Crystal record: Na2MnCoAs2 (P-4m2)

The starting structure is that of NaFeAs (P4/nmm), with Fe replaced by equal parts of Mn and Co in one ordered arrangement.

How was it computed?
VASP relaxed the cell in PBE, with PBE PAW potentials (Na_pv, Mn_pv, Co, As), a 500 eV cutoff, Gaussian smearing of 0.1 eV. A copy was also relaxed with the machine-learned potential PET-OMat-S.

Computing times, on virtual CPUs of a shared server
Method | k-points | One run
PBE (VASP) | 10×10×6 | 8.4 min on 2 CPUs
PET-OMat-S | n/a | under 1 s on 1 CPU
One run is the wall time to compute the 6-atom cell from scratch, at fixed geometry with those k-points, plus any analysis of its bands, orbitals and charges, which differs between methods.

The formation energy's elemental references include antiferromagnetic fcc Mn. The spins were started parallel, and another order may lie lower.

Where are the atoms?
The crystal is tetragonal (P-4m2). Its primitive cell in JSON:
{"lattice_angstrom": [[3.9628, 0.0, 0.0], [0.0, 3.9628, 0.0], [0.0, 0.0, 7.0927]], "species": ["Na", "Na", "Mn", "Co", "As", "As"], "fractional": [[0.0, 0.5, 0.3505], [0.5, 0.0, 0.6495], [0.5, 0.5, 0.0], [0.0, 0.0, 0.0], [0.5, 0.0, 0.1983], [0.0, 0.5, 0.8017]]}

What does the calculation predict?
Formation energy (eV/atom): PET-OMat-S gives −0.353
Volume per atom (Å³): PET-OMat-S gives 18.30
Bulk modulus (GPa): PET-OMat-S gives 41

What is known of its stability?
At 0 K, PET-OMat-S finds no imaginary vibration in a supercell of 24 atoms.